Relaxed structures: WVO4

In WVO4, one O atom in 16 (next to 3 W) was replaced by F, P or As. All runs used one cell of 24 atoms, in which the atoms and the lattice relaxed.

F substituting for O (next to 3 W) in WVO4 (P-6m2), 1 in 16, spin-polarized, relaxed in PBE+D3(BJ):
{"group": "P3m1", "cell": {"a": 5.576, "c": 9.654}, "sites": [["F", "1b", "1/3", "2/3", 0.3549], ["O", "1a", 0, 0, 0.1175], ["O", "1a", 0, 0, 0.8839], ["O", "1b", "1/3", "2/3", 0.6233], ["O", "3d", 0.0001, 0.5, 0.8839], ["O", "3d", 0.0006, 0.5003, 0.1176], ["O", "3d", 0.3344, 0.1672, 0.3726], ["O", "3d", 0.3364, 0.1682, 0.6307], ["V", "1b", "1/3", "2/3", 0], ["V", "3d", 0.3332, 0.1666, 0.0006], ["W", "1a", 0, 0, 0.5026], ["W", "3d", 0.5027, 0.0053, 0.5005]]}

P substituting for O (next to 3 W) in WVO4 (P-6m2), 1 in 16, spin-polarized, relaxed in PBE+D3(BJ):
{"group": "P3m1", "cell": {"a": 5.636, "c": 9.916}, "sites": [["O", "1a", 0, 0, 0.1129], ["O", "1a", 0, 0, 0.886], ["O", "1b", "1/3", "2/3", 0.6286], ["O", "3d", 0.3216, 0.1608, 0.63], ["O", "3d", 0.334, 0.167, 0.3843], ["O", "3d", 0.5005, 0.001, 0.8848], ["O", "3d", 0.501, 0.0019, 0.1102], ["P", "1b", "1/3", "2/3", 0.3303], ["V", "1b", "1/3", "2/3", 0.9907], ["V", "3d", 0.331, 0.1655, 0.9989], ["W", "1a", 0, 0, 0.5057], ["W", "3d", 0.5011, 0.0023, 0.5071]]}

As substituting for O (next to 3 W) in WVO4 (P-6m2), 1 in 16, spin-polarized, relaxed in PBE+D3(BJ):
{"group": "P3m1", "cell": {"a": 5.627, "c": 10.196}, "sites": [["As", "1b", "1/3", "2/3", 0.3206], ["O", "1a", 0, 0, 0.1044], ["O", "1a", 0, 0, 0.8833], ["O", "1b", "1/3", "2/3", 0.6315], ["O", "3d", 0.3236, 0.1618, 0.6343], ["O", "3d", 0.3332, 0.1666, 0.3947], ["O", "3d", 0.5007, 0.0015, 0.8822], ["O", "3d", 0.5008, 0.0016, 0.1019], ["V", "1b", "1/3", "2/3", 0.9858], ["V", "3d", 0.331, 0.1655, 0.9931], ["W", "1a", 0, 0, 0.5138], ["W", "3d", 0.5011, 0.0022, 0.514]]}
